Relaxed structures: Pb4CdSTe4

One point defect at a time was put into Pb4CdSTe4: Te vacancy (next to 3 Cd and 3 Pb); Pb vacancy (next to 6 Te); Te-on-Pb antisite (next to 3 S and 3 Te). The perfect cell has 30 atoms. Its lattice was held, and the atoms relaxed.

Pb4CdSTe4 (C2/m), relaxed in r2SCAN:
{"group": "C2/m", "cell": {"a": 7.757, "b": 4.479, "c": 18.419, "beta": 98.07}, "sites": [["Cd", "2a", 0, 0, 0], ["Pb", "4i", 0.1003, 0.5, 0.8008], ["Pb", "4i", 0.1962, 0, 0.5871], ["S", "2d", 0, 0.5, 0.5], ["Te", "4i", 0.1016, 0, 0.3057], ["Te", "4i", 0.1962, 0.5, 0.0908]]}

Pb4CdSTe4 (C2/m), relaxed in PBEsol:
{"group": "C2/m", "cell": {"a": 7.655, "b": 4.42, "c": 18.148, "beta": 98.08}, "sites": [["Cd", "2a", 0, 0, 0], ["Pb", "4i", 0.1004, 0.5, 0.8009], ["Pb", "4i", 0.1962, 0, 0.5866], ["S", "2d", 0, 0.5, 0.5], ["Te", "4i", 0.1017, 0, 0.3056], ["Te", "4i", 0.1962, 0.5, 0.0902]]}

A neutral Te vacancy (next to 3 Cd and 3 Pb) in Pb4CdSTe4 (C2/m), 30-atom cell, relaxed in r2SCAN:
29
Lattice="6.7178 -3.8785 0 -6.7178 -3.8785 0 2.2393 -1.2928 -18.2369" pbc="T T T"
Te 2.241 -3.864 -16.486
Te 6.706 -3.887 -16.486
Pb 2.622 -6.685 -14.733
Pb -2.242 -6.018 -14.733
Pb -0.388 -2.806 -14.733
Te 0.036 -5.192 -12.68
Te 4.476 -5.134 -12.693
Te 2.205 -1.31 -12.693
Pb -2.253 -3.871 -10.912
Pb -0.006 -7.75 -10.747
Pb 2.231 -3.877 -10.747
S 2.177 -6.428 -9.086
S 4.493 -2.652 -9.061
S 0.065 -2.565 -9.061
Pb -0.001 -5.171 -7.588
Pb 4.477 -5.17 -7.579
Pb 2.237 -1.293 -7.579
Te -2.201 -3.901 -5.469
Te 6.687 -3.907 -5.51
Te 2.248 -3.838 -5.51
Pb 2.241 -6.465 -3.712
Pb -0.004 -2.584 -3.592
Pb 4.475 -2.583 -3.592
Te 0.138 -5.251 -1.49
Te 4.356 -5.254 -1.521
Te -4.469 -5.024 -1.521
Cd -2.045 -3.991 -0.024
Cd 6.519 -3.996 -0.032
Cd 2.241 -3.648 -0.032

A neutral Te vacancy (next to 3 Cd and 3 Pb) in Pb4CdSTe4 (C2/m), 30-atom cell, relaxed in PBEsol:
29
Lattice="6.6294 -3.8275 0 -6.6294 -3.8275 0 2.2098 -1.2758 -17.9672" pbc="T T T"
Te 2.212 -3.824 -16.231
Te 6.627 -3.831 -16.231
Pb 2.56 -6.582 -14.495
Pb -2.212 -5.964 -14.506
Pb -0.36 -2.757 -14.506
Te 0.108 -5.166 -12.527
Te 4.422 -4.982 -12.537
Te 2.106 -1.338 -12.537
Pb -2.223 -3.82 -10.767
Pb 2.205 -3.817 -10.552
Pb 6.618 -3.828 -10.552
S -2.2 -6.376 -8.966
S 2.217 -6.383 -8.987
S 0.002 -2.562 -8.966
Pb -4.41 -5.09 -7.463
Pb 0.001 -5.104 -7.472
Pb 4.413 -5.118 -7.463
Te -2.17 -3.85 -5.435
Te 6.595 -3.853 -5.438
Te 2.214 -3.785 -5.438
Pb 2.206 -6.377 -3.658
Pb 0.006 -2.55 -3.51
Pb 4.421 -2.557 -3.51
Te 0.126 -5.176 -1.474
Te 4.299 -5.172 -1.493
Te -4.42 -4.965 -1.493
Cd -2.045 -3.923 0.001
Cd 2.212 -3.628 -0.001
Cd -0.172 -0.101 -0.001

A neutral Pb vacancy (next to 6 Te) in Pb4CdSTe4 (C2/m), 30-atom cell, spin-polarized, relaxed in r2SCAN:
29
Lattice="6.7178 -3.8785 0 -6.7178 -3.8785 0 2.2393 -1.2928 -18.2369" pbc="T T T"
Te 2.244 -3.881 -16.705
Te -0.004 -7.754 -16.552
Te -2.244 -3.877 -16.552
Pb 2.242 -6.456 -14.622
Pb 0.011 -2.592 -14.626
Pb 4.473 -2.593 -14.622
Te -4.486 -5.157 -12.739
Te -0.016 -5.172 -12.739
Te 4.509 -5.189 -12.731
Pb -2.197 -3.853 -10.624
Pb 2.202 -3.857 -10.607
Pb 6.716 -3.928 -10.624
S -0.003 -2.584 -9.237
S 2.247 -6.447 -9.141
S 4.468 -2.601 -9.141
Pb 0.006 -5.262 -7.381
Pb -4.397 -5.131 -7.381
Pb 4.409 -5.131 -7.373
Te 0 -7.753 -5.543
Te -2.242 -3.881 -5.543
Te 2.228 -3.872 -5.549
Pb 2.239 -6.462 -3.612
Pb 4.476 -2.586 -3.612
Te -0.007 -5.216 -1.661
Te 4.446 -5.152 -1.656
Te -4.443 -5.143 -1.661
Cd -0.004 -7.698 -0.11
Cd -2.292 -3.905 -0.11
Cd 2.291 -3.909 -0.116

A neutral Pb vacancy (next to 6 Te) in Pb4CdSTe4 (C2/m), 30-atom cell, spin-polarized, relaxed in PBEsol:
29
Lattice="6.6294 -3.8275 0 -6.6294 -3.8275 0 2.2098 -1.2758 -17.9672" pbc="T T T"
Te 2.211 -3.828 -16.45
Te -2.217 -3.818 -16.322
Te 6.617 -3.826 -16.322
Pb 2.209 -6.356 -14.419
Pb 0.019 -2.563 -14.423
Pb 4.399 -2.562 -14.419
Te -4.428 -5.085 -12.529
Te -0.02 -5.106 -12.529
Te 4.439 -5.115 -12.519
Pb 6.631 -3.872 -10.471
Pb -2.17 -3.806 -10.471
Pb 2.173 -3.806 -10.463
S 2.224 -6.367 -8.992
S 4.416 -2.57 -8.992
S -0.015 -2.543 -9.034
Pb -0.007 -5.191 -7.3
Pb -4.347 -5.053 -7.3
Pb 4.347 -5.061 -7.291
Te -2.187 -3.824 -5.44
Te 2.169 -3.804 -5.445
Te 6.638 -3.849 -5.44
Pb 2.208 -6.369 -3.581
Pb 4.411 -2.555 -3.581
Te -4.393 -5.087 -1.627
Te -0.001 -5.135 -1.627
Te 4.43 -5.109 -1.634
Cd 0.002 -7.597 -0.112
Cd -2.259 -3.858 -0.112
Cd 2.277 -3.867 -0.142

A neutral Te-on-Pb antisite (next to 3 S and 3 Te) in Pb4CdSTe4 (C2/m), 30-atom cell, relaxed in r2SCAN:
30
Lattice="6.7178 -3.8785 0 -6.7178 -3.8785 0 2.2393 -1.2928 -18.2369" pbc="T T T"
Cd -0.088 -5.109 -18.109
Cd 4.553 -5.106 -18.08
Cd 2.218 -1.32 -18.141
Te 0.034 -7.59 -16.602
Te 2.223 -3.786 -16.613
Te -2.276 -3.738 -16.597
Pb -2.258 -6.399 -14.556
Pb -0.011 -2.487 -14.587
Pb 2.238 -6.377 -14.522
Te -0.019 -4.971 -12.815
Te -4.461 -5.06 -12.659
Te 4.463 -5.049 -12.658
Pb -0.011 -7.557 -10.725
Pb -2.229 -3.798 -10.653
Pb 2.196 -3.783 -10.661
S -0.002 -2.155 -9.374
S 4.359 -2.612 -9.154
S 2.351 -6.496 -9.145
Pb 4.555 -5.121 -7.629
Pb 2.15 -1.244 -7.628
Te -0.001 -5.102 -7.337
Te -2.09 -4.123 -5.724
Te 2.086 -4.132 -5.724
Te 6.717 -4.238 -5.4
Pb 2.171 -6.614 -3.611
Pb 4.534 -2.73 -3.612
Pb -0.003 -2.688 -3.505
Te -0.005 -5.539 -1.752
Te 4.442 -5.411 -1.677
Te 2.277 -1.537 -1.675

A neutral Te-on-Pb antisite (next to 3 S and 3 Te) in Pb4CdSTe4 (C2/m), 30-atom cell, relaxed in PBEsol:
30
Lattice="6.6294 -3.8275 0 -6.6294 -3.8275 0 2.2098 -1.2758 -17.9672" pbc="T T T"
Cd -0.041 -5.092 -17.922
Cd 4.442 -5.097 -17.905
Cd 2.203 -1.311 -17.919
Te 0.02 -7.527 -16.357
Te -2.232 -3.716 -16.336
Te 2.197 -3.74 -16.349
Pb -2.234 -6.347 -14.367
Pb -0.01 -2.441 -14.37
Pb 2.213 -6.334 -14.346
Te -4.379 -5.005 -12.46
Te 4.377 -4.999 -12.458
Te -0.013 -4.89 -12.51
Pb -0.013 -7.521 -10.593
Pb -2.166 -3.763 -10.473
Pb 2.134 -3.764 -10.475
S -0.003 -2.212 -9.188
S -2.139 -6.317 -8.92
S 2.137 -6.323 -8.922
Pb 4.479 -5.094 -7.459
Pb 2.139 -1.266 -7.464
Te -0.008 -5.155 -7.384
Te -2.065 -4.018 -5.64
Te 2.057 -4.023 -5.648
Te 6.628 -4.112 -5.351
Pb 2.186 -6.482 -3.595
Pb 4.426 -2.659 -3.602
Pb -0.001 -2.652 -3.503
Te -0.012 -5.379 -1.696
Te 4.4 -5.277 -1.631
Te 2.233 -1.449 -1.633
